Relaxed structures: SrZnF4

Films of SrZnF4 with (001) faces were cut to different thicknesses. Each has the bulk's composition, and bare surfaces. The in-plane lattice was held at the bulk's, and all atoms relaxed.

SrZnF4 (I41/a), relaxed in HSE06 (VASP):
{"group": "I4_1/a", "origin": 2, "cell": {"a": 5.493, "c": 11.747}, "sites": [["F", "16f", 0.1614, 0.4934, 0.7911], ["Sr", "4b", 0, 0.25, 0.625], ["Zn", "4a", 0, 0.25, 0.125]]}

The (001) surface of SrZnF4 (I41/a), 5.8 Å film, relaxed in HSE06 (VASP):
12
Lattice="5.492 0 0 0 5.492 0 0 0 17.8805" pbc="T T F"
F 4.434 1.352 6.548
F 1.058 4.14 6.548
Zn 0 0 7.363
Sr 2.746 2.746 7.538
F 1.432 0.898 8.356
F 4.06 4.594 8.356
F 4.06 1.848 9.524
F 1.432 3.644 9.524
Sr 2.746 0 10.342
Zn 0 2.746 10.518
F 1.058 1.394 11.333
F 4.434 4.098 11.333

The (001) surface of SrZnF4 (I41/a), 5.8 Å film, relaxed in PBEsol (Quantum ESPRESSO):
12
Lattice="5.4307 0 0 0 5.4307 0 0 0 17.8805" pbc="T T F"
F 4.383 1.332 6.567
F 1.048 4.099 6.567
Zn 0 0 7.399
Sr 2.715 2.715 7.544
F 1.418 0.899 8.388
F 4.012 4.531 8.388
F 4.012 1.816 9.492
F 1.418 3.615 9.492
Sr 2.715 0 10.337
Zn 0 2.715 10.481
F 1.048 1.383 11.313
F 4.383 4.047 11.313

The (001) surface of SrZnF4 (I41/a), 5.8 Å film, relaxed in r2SCAN (VASP):
12
Lattice="5.4517 0 0 0 5.4517 0 0 0 17.8805" pbc="T T F"
F 4.416 1.319 6.563
F 1.035 4.133 6.563
Zn 0 0 7.441
Sr 2.726 2.726 7.511
F 1.413 0.916 8.415
F 4.039 4.536 8.415
F 4.039 1.81 9.466
F 1.413 3.642 9.466
Sr 2.726 0 10.369
Zn 0 2.726 10.44
F 1.035 1.407 11.318
F 4.416 4.045 11.318

The (001) surface of SrZnF4 (I41/a), 8.7 Å film, relaxed in HSE06 (VASP):
18
Lattice="5.492 0 0 0 5.492 0 0 0 20.7809" pbc="T T F"
F 4.424 1.322 6.524
F 1.068 4.17 6.524
Zn 0 0 7.378
Sr 2.746 2.746 7.491
F 1.404 0.926 8.384
F 4.088 4.565 8.384
F 4.047 1.874 9.449
F 1.445 3.618 9.449
Sr 2.746 0 10.39
Zn 0 2.746 10.39
F 0.872 1.301 11.332
F 4.62 4.191 11.332
F 3.672 1.342 12.397
F 1.819 4.15 12.397
Sr 0 0 13.289
Zn 2.746 2.746 13.403
F 1.424 1.678 14.257
F 4.068 3.814 14.257

The (001) surface of SrZnF4 (I41/a), 8.7 Å film, relaxed in PBEsol (Quantum ESPRESSO):
18
Lattice="5.4307 0 0 0 5.4307 0 0 0 20.7809" pbc="T T F"
F 4.372 1.302 6.564
F 1.059 4.129 6.564
Zn 0 0 7.435
Sr 2.715 2.715 7.518
F 1.393 0.928 8.432
F 4.038 4.503 8.432
F 4.005 1.842 9.443
F 1.426 3.589 9.443
Sr 2.715 0 10.39
Zn 0 2.715 10.39
F 0.873 1.289 11.338
F 4.557 4.141 11.338
F 3.643 1.322 12.349
F 1.787 4.109 12.349
Sr 0 0 13.263
Zn 2.715 2.715 13.346
F 1.414 1.656 14.217
F 4.017 3.774 14.217

The (001) surface of SrZnF4 (I41/a), 8.7 Å film, relaxed in r2SCAN (VASP):
18
Lattice="5.4517 0 0 0 5.4517 0 0 0 20.7809" pbc="T T F"
F 4.402 1.291 6.552
F 1.049 4.161 6.552
Zn 0 0 7.458
Sr 2.726 2.726 7.486
F 1.391 0.938 8.442
F 4.061 4.513 8.442
F 4.041 1.842 9.423
F 1.411 3.609 9.423
Sr 2.726 0 10.39
Zn 0 2.726 10.39
F 0.883 1.315 11.358
F 4.568 4.137 11.358
F 3.664 1.335 12.339
F 1.788 4.117 12.339
Sr 0 0 13.295
Zn 2.726 2.726 13.323
F 1.435 1.677 14.229
F 4.017 3.775 14.229

The (001) surface of SrZnF4 (I41/a), 11.6 Å film, relaxed in HSE06 (VASP):
24
Lattice="5.492 0 0 0 5.492 0 0 0 23.6814" pbc="T T F"
F 4.42 1.32 6.498
F 1.072 4.172 6.498
Zn 0 0 7.35
Sr 2.746 2.746 7.469
F 1.403 0.925 8.36
F 4.089 4.567 8.36
F 4.054 1.879 9.423
F 1.438 3.613 9.423
Sr 2.746 0 10.356
Zn 0 2.746 10.382
F 0.881 1.32 11.345
F 4.611 4.172 11.345
F 3.627 1.32 12.336
F 1.865 4.172 12.336
Sr 0 0 13.326
Zn 2.746 2.746 13.299
F 1.308 1.879 14.258
F 4.184 3.613 14.258
F 4.149 0.925 15.321
F 1.343 4.567 15.321
Sr 0 2.746 16.212
Zn 2.746 0 16.332
F 1.674 1.32 17.183
F 3.818 4.172 17.183

The (001) surface of SrZnF4 (I41/a), 11.6 Å film, relaxed in PBEsol (Quantum ESPRESSO):
24
Lattice="5.4307 0 0 0 5.4307 0 0 0 23.6814" pbc="T T F"
F 4.368 1.303 6.553
F 1.063 4.128 6.553
Zn 0 0 7.414
Sr 2.715 2.715 7.517
F 1.392 0.924 8.421
F 4.039 4.507 8.421
F 4.015 1.847 9.437
F 1.415 3.584 9.437
Sr 2.715 0 10.372
Zn 0 2.715 10.408
F 0.89 1.31 11.372
F 4.541 4.121 11.372
F 3.605 1.31 12.31
F 1.826 4.121 12.31
Sr 0 0 13.309
Zn 2.715 2.715 13.274
F 1.3 1.847 14.244
F 4.131 3.584 14.244
F 4.107 0.924 15.26
F 1.324 4.507 15.26
Sr 0 2.715 16.165
Zn 2.715 0 16.268
F 1.653 1.303 17.129
F 3.778 4.128 17.129

The (001) surface of SrZnF4 (I41/a), 11.6 Å film, relaxed in r2SCAN (VASP):
24
Lattice="5.4517 0 0 0 5.4517 0 0 0 23.6814" pbc="T T F"
F 4.399 1.288 6.54
F 1.052 4.164 6.54
Zn 0 0 7.445
Sr 2.726 2.726 7.477
F 1.388 0.939 8.433
F 4.064 4.512 8.433
F 4.049 1.841 9.41
F 1.403 3.61 9.41
Sr 2.726 0 10.374
Zn 0 2.726 10.388
F 0.894 1.334 11.374
F 4.557 4.118 11.374
F 3.62 1.334 12.308
F 1.832 4.118 12.308
Sr 0 0 13.307
Zn 2.726 2.726 13.293
F 1.323 1.841 14.272
F 4.129 3.61 14.272
F 4.114 0.939 15.249
F 1.338 4.512 15.249
Zn 2.726 0 16.236
Sr 0 2.726 16.204
F 1.673 1.288 17.141
F 3.778 4.164 17.141
